Relaxed structures: HfNb3S8

The Nb and Hf atoms of HfNb3S8 were arranged in different patterns on the sites that they share. All patterns used one cell of 24 atoms with 8 of these sites, and the atoms and the lattice relaxed.

HfNb3S8 (C2/m), relaxed in PBE+D3(BJ) (GPAW):
{"group": "C2/m", "cell": {"a": 11.458, "b": 6.77, "c": 8.199, "beta": 134.32}, "sites": [["Hf", "2d", 0, 0.5, 0.5], ["Nb", "2c", 0, 0, 0.5], ["Nb", "4e", 0.25, 0.25, 0], ["S", "4i", 0.0337, 0, 0.8336], ["S", "4i", 0.0354, 0.5, 0.8392], ["S", "8j", 0.219, 0.2457, 0.6699]]}

HfNb3S8 (P2/m), relaxed in PBE+D3(BJ) (GPAW):
{"group": "P2/m", "cell": {"a": 5.879, "b": 3.385, "c": 11.43, "beta": 90.18}, "sites": [["Hf", "1e", 0.5, 0.5, 0], ["Nb", "1a", 0, 0, 0], ["Nb", "1c", 0, 0, 0.5], ["Nb", "1h", 0.5, 0.5, 0.5], ["S", "2m", 0.3268, 0, 0.1353], ["S", "2m", 0.3335, 0, 0.633], ["S", "2n", 0.1606, 0.5, 0.8657], ["S", "2n", 0.166, 0.5, 0.367]]}
